Cubic BaSrRuHfO6 from first principles

BaSrRuHfO6 was built from Sr2RuSnO6 (I4/m; itself made from SrRuO3 by substitution) by replacing 50% of the Sr by Ba in an ordered pattern, then replacing Sn by Hf.

How was it computed?
PBE: plane-wave DFT (our DFT code), gave the structure
MACE-MPA-0: machine-learned potential, relaxed for itself

Computing times, on virtual CPUs of a shared Intel Xeon (Granite Rapids) server
Method | k-points | One run
PBE (our DFT code) | 7×7×7 | 69 s on 1 CPU
r2SCAN (VASP) | 7×7×7 | not given
HSEsol (our DFT code) | 4×4×4 | 58 s on 6 CPUs
MACE-MPA-0 | n/a | under 1 s on 1 CPU
One run is the wall time to compute the 10-atom cell from scratch, at fixed geometry with those k-points, plus any analysis of its bands, orbitals and charges, which differs between methods.

The density of states is a broadened average over interpolated bands, and can be 20% or more from the value at the Fermi level itself. Bulk BaSrRuHfO6 was computed with parallel spins. At its relaxed geometry under PBE, the lower of two antiparallel starts ends about 50 meV per magnetic atom higher, and no other order was tried.

Where are the atoms?
The crystal is cubic (F-43m). Its primitive cell in extended XYZ format, in Å:
10
Lattice="-2.8858 4.0811 -2.8858 2.8858 4.0811 2.8858 2.8858 -4.0811 -2.8858" pbc="T T T"
O 1.417 4.081 1.417
O 1.417 4.081 -1.417
O 1.469 0 -1.469
O -1.417 4.081 -1.417
O 0 2.077 0
O 0 6.085 0
Ba 0 2.041 -2.886
Sr 2.886 2.041 0
Ru 0 4.081 0
Hf 0 0 0

What is known of its stability?
At 0 K, MACE-MPA-0 finds it unstable, with imaginary vibration at the zone centre (down to 38i cm⁻¹).

What does the calculation predict?
Property | PBE | MACE-MPA-0
Formation energy (eV/atom) | −2.542 | −2.716
Spin moment per atom (μB) | 0.20 | n/a
Volume per atom (Å³) | 13.59 | 13.73
Bulk modulus (GPa) | n/a | 167
Density of states at E_F (states/eV per atom) | 0.27 | n/a

It has no band gap in PBE, and the states at the Fermi level are mainly Ru d and O p.